Cd2Al4Se3S5 (Cm)

Cd2Al4Se3S5 was modelled from CdAl2S4 (Fd-3m) by replacing 37.5% of the S by Se in an ordered pattern.

VASP relaxed the cell in LDA, with PBE PAW potentials (Al, S, Se, Cd), a 450 eV cutoff, Gaussian smearing of 0.02 eV. That geometry also served for the hybrid HSE06@PBE (GPAW). A copy was also relaxed with the machine-learned potential PET-MAD-S 1.6.

Computing times, on virtual CPUs of a shared server
Method | k-points | One run
LDA (VASP) | 5×5×5 | not given
HSE06@PBE (GPAW) | 3×3×3 | 3.9 min on 4 CPUs
PET-MAD-S 1.6 | n/a | under 1 s on 1 CPU
One run is the wall time to compute the 14-atom cell from scratch, at fixed geometry with those k-points, plus any analysis of its bands, orbitals and charges, which differs between methods.

The HSE06@PBE k-mesh misses a band edge, which was reached by a step of 0.10 eV along the LDA bands. The formation energy's elemental references include the S8 molecule.

The crystal is monoclinic (Cm). Its primitive cell in POSCAR format:
Cd2Al4Se3S5
1.0
-5.1878 0.0118 5.1915
-5.1902 -0.0094 -5.1939
5.1902 -5.1939 -0.0094
Al Se S Cd
4 3 5 2
Direct
0.3717 0.1226 0.744
0.3717 0.6277 0.2491
0.3738 0.6267 0.7471
0.8785 0.6283 0.2502
0.6019 0.8692 0.7327
0.612 0.3849 0.2271
0.1487 0.3836 0.7652
0.1416 0.8627 0.2788
0.6051 0.3922 0.7824
0.6051 0.8227 0.2128
0.1427 0.861 0.7173
0.1427 0.4254 0.2817
0.7237 0.2289 0.4948
0.031 0.014 0.0169

Band gap (eV): LDA gives 1.73, HSE06@PBE gives 2.74
Formation energy (eV/atom): LDA gives −0.974, PET-MAD-S 1.6 gives −1.066
Volume per atom (Å³): LDA gives 19.99, PET-MAD-S 1.6 gives 20.71
Bulk modulus (GPa): PET-MAD-S 1.6 gives 82

In LDA the gap is nearly direct; the valence edge is mainly Se p and S p.

At 0 K, PET-MAD-S 1.6 finds no imaginary vibration at the zone centre. Its LDA energy of mixing from CdAl2S4 and CdAl2Se4 in the I41/amd structure is +13 meV/atom.